Relaxed structures: Mg2Cd3S5

Films of Mg2Cd3S5 were cut with (010) or (100) faces. Each has the bulk's composition, and bare surfaces. Indices refer to the conventional cell of the ordered crystal (Imm2). On the cubic axes of the simpler crystal in which Mg and Cd aren't told apart, (010) is of the type {110} and (100) is of the type {110}. The in-plane lattice was held at the bulk's, and all atoms relaxed.

Mg2Cd3S5 (Imm2), relaxed in HSE06:
{"group": "Imm2", "cell": {"a": 4.101, "b": 20.484, "c": 5.791}, "sites": [["Cd", "2a", 0, 0, 0.0013], ["Cd", "4d", 0, 0.3965, 0.0009], ["Mg", "4d", 0, 0.2019, 0.9988], ["S", "2b", 0, 0.5, 0.2427], ["S", "4d", 0, 0.1039, 0.2412], ["S", "4d", 0, 0.2961, 0.262]]}

Mg2Cd3S5 (Imm2), relaxed in r2SCAN+D4:
{"group": "Imm2", "cell": {"a": 4.08, "b": 20.404, "c": 5.763}, "sites": [["Cd", "2a", 0, 0, 0.9977], ["Cd", "4d", 0, 0.3965, 0.9986], ["Mg", "4d", 0, 0.2019, 0.0018], ["S", "2b", 0, 0.5, 0.7575], ["S", "4d", 0, 0.104, 0.7592], ["S", "4d", 0, 0.2959, 0.7379]]}

The (010) surface of Mg2Cd3S5 (Imm2), 10.2 Å film, relaxed in HSE06:
10
Lattice="5.7909 0 0 0 4.1007 0 0 0 21.2612" pbc="T T F"
S 1.54 0 6.381
Mg 2.623 2.05 6.872
Cd 0.097 0 8.444
S 4.381 2.05 8.512
S 1.46 0 10.631
Cd 2.971 2.05 10.631
S 4.381 2.05 12.75
Cd 0.097 0 12.817
Mg 2.623 2.05 14.389
S 1.54 0 14.88

The (010) surface of Mg2Cd3S5 (Imm2), 10.2 Å film, relaxed in PBEsol:
10
Lattice="5.752 0 0 0 4.075 0 0 0 21.2612" pbc="T T F"
S 1.498 0 6.397
Mg 2.587 2.038 6.936
Cd 0.11 0 8.472
S 4.374 2.038 8.545
S 1.467 0 10.631
Cd 2.963 2.038 10.631
S 4.374 2.038 12.716
Cd 0.11 0 12.79
Mg 2.587 2.038 14.325
S 1.498 0 14.864

The (010) surface of Mg2Cd3S5 (Imm2), 10.2 Å film, relaxed in r2SCAN:
10
Lattice="5.785 0 0 0 4.0948 0 0 0 21.2612" pbc="T T F"
S 1.531 0 6.374
Mg 2.616 2.047 6.873
Cd 0.104 0 8.447
S 4.378 2.047 8.51
S 1.46 0 10.631
Cd 2.976 2.047 10.631
Cd 0.104 0 12.814
S 4.378 2.047 12.751
Mg 2.616 2.047 14.389
S 1.531 0 14.888

The (100) surface of Mg2Cd3S5 (Imm2), 8.1 Å film, relaxed in HSE06:
40
Lattice="20.4838 0 0 0 5.7909 0 0 0 19.1126" pbc="T T F"
S 0 4.274 6.265
S 8.128 4.252 6.309
S 12.356 4.252 6.309
S 4.177 4.359 6.439
S 16.306 4.359 6.439
Mg 6.135 3.121 6.926
Cd 10.242 3.148 6.895
Mg 14.349 3.121 6.926
Cd 2.091 3.158 6.922
Cd 18.392 3.158 6.922
Cd 0 5.677 8.352
Mg 4.126 5.71 8.438
Cd 8.144 5.681 8.371
Cd 12.34 5.681 8.371
Mg 16.358 5.71 8.438
S 2.105 1.302 8.594
S 10.242 1.316 8.597
S 18.378 1.302 8.594
S 6.087 1.404 8.608
S 14.396 1.404 8.608
S 0 4.212 10.515
S 8.136 4.198 10.519
S 12.347 4.198 10.519
S 4.155 4.299 10.505
S 16.329 4.299 10.505
Cd 2.098 2.786 10.741
Mg 6.116 2.814 10.675
Mg 14.368 2.814 10.675
Cd 18.386 2.786 10.741
Cd 10.242 2.781 10.761
Mg 4.107 0.225 12.187
Mg 16.376 0.225 12.187
Cd 0 0.252 12.217
Cd 8.15 0.262 12.191
Cd 12.333 0.262 12.191
S 6.064 1.463 12.673
S 14.419 1.463 12.673
S 2.114 1.356 12.804
S 10.242 1.378 12.847
S 18.369 1.356 12.804

The (100) surface of Mg2Cd3S5 (Imm2), 8.1 Å film, relaxed in PBEsol:
40
Lattice="20.3117 0 0 0 5.752 0 0 0 19.1126" pbc="T T F"
S 8.074 4.246 6.304
S 12.238 4.246 6.304
S 0 4.254 6.272
S 4.13 4.326 6.422
S 16.182 4.326 6.422
Mg 6.092 3.106 6.96
Mg 14.22 3.106 6.96
Cd 2.065 3.153 6.987
Cd 10.156 3.15 6.963
Cd 18.247 3.153 6.987
Cd 0 5.621 8.358
Cd 8.083 5.63 8.372
Cd 12.228 5.63 8.372
Mg 4.086 5.659 8.429
Mg 16.226 5.659 8.429
S 2.073 1.29 8.616
S 10.156 1.303 8.613
S 18.239 1.29 8.616
S 6.048 1.375 8.627
S 14.264 1.375 8.627
S 0 4.179 10.5
S 8.083 4.166 10.497
S 12.229 4.166 10.497
S 4.108 4.251 10.486
S 16.204 4.251 10.486
Cd 2.073 2.754 10.74
Mg 6.07 2.783 10.683
Mg 14.242 2.783 10.683
Cd 18.239 2.754 10.74
Cd 10.156 2.745 10.754
Cd 0 0.274 12.15
Cd 8.091 0.277 12.125
Cd 12.221 0.277 12.125
Mg 4.064 0.23 12.153
Mg 16.248 0.23 12.153
S 6.026 1.45 12.691
S 14.286 1.45 12.691
S 2.082 1.37 12.808
S 10.156 1.378 12.84
S 18.23 1.37 12.808

The (100) surface of Mg2Cd3S5 (Imm2), 8.1 Å film, relaxed in r2SCAN:
40
Lattice="20.4742 0 0 0 5.785 0 0 0 19.1126" pbc="T T F"
S 0 4.272 6.25
S 8.126 4.25 6.299
S 12.348 4.25 6.299
S 4.174 4.356 6.441
S 16.3 4.356 6.441
Mg 6.133 3.116 6.919
Mg 14.341 3.116 6.919
Cd 2.085 3.166 6.949
Cd 10.237 3.157 6.929
Cd 18.389 3.166 6.949
Cd 0 5.663 8.344
Mg 4.127 5.703 8.44
Cd 8.139 5.669 8.368
Cd 12.335 5.669 8.368
Mg 16.347 5.703 8.44
S 2.103 1.293 8.601
S 10.237 1.306 8.61
S 18.371 1.293 8.601
S 6.086 1.403 8.607
S 14.388 1.403 8.607
S 0 4.199 10.503
S 8.134 4.186 10.511
S 12.34 4.186 10.511
S 4.151 4.296 10.506
S 16.323 4.296 10.506
Cd 2.098 2.776 10.744
Mg 6.11 2.811 10.672
Mg 14.365 2.811 10.672
Cd 18.376 2.776 10.744
Cd 10.237 2.771 10.769
Mg 4.104 0.223 12.194
Mg 16.37 0.223 12.194
Cd 0 0.265 12.184
Cd 8.152 0.274 12.163
Cd 12.322 0.274 12.163
S 6.063 1.464 12.672
S 14.411 1.464 12.672
S 2.111 1.357 12.814
S 18.363 1.357 12.814
S 10.237 1.38 12.863

The (100) surface of Mg2Cd3S5 (Imm2), 8.1 Å film, relaxed in r2SCAN+D4:
40
Lattice="20.4035 0 0 0 5.7632 0 0 0 19.1126" pbc="T T F"
S 0 4.259 6.244
S 8.1 4.237 6.296
S 12.304 4.237 6.296
S 4.16 4.346 6.439
S 16.244 4.346 6.439
Mg 6.112 3.101 6.916
Cd 10.202 3.141 6.938
Mg 14.291 3.101 6.916
Cd 2.078 3.152 6.954
Cd 18.326 3.152 6.954
Cd 0 5.639 8.341
Cd 8.109 5.645 8.368
Cd 12.295 5.645 8.368
Mg 4.115 5.681 8.442
Mg 16.289 5.681 8.442
S 2.096 1.287 8.607
S 10.202 1.299 8.619
S 18.308 1.287 8.607
S 6.065 1.401 8.61
S 14.338 1.401 8.61
S 0 4.18 10.494
S 8.106 4.169 10.506
S 12.298 4.169 10.506
S 4.137 4.282 10.502
S 16.267 4.282 10.502
Cd 2.093 2.763 10.744
Mg 6.087 2.8 10.671
Mg 14.316 2.8 10.671
Cd 18.31 2.763 10.744
Cd 10.202 2.757 10.771
Mg 4.09 0.22 12.197
Mg 16.314 0.22 12.197
Cd 0 0.259 12.175
Cd 8.124 0.27 12.158
Cd 12.28 0.27 12.158
S 6.042 1.465 12.673
S 14.361 1.465 12.673
S 2.102 1.356 12.816
S 18.301 1.356 12.816
S 10.202 1.377 12.868
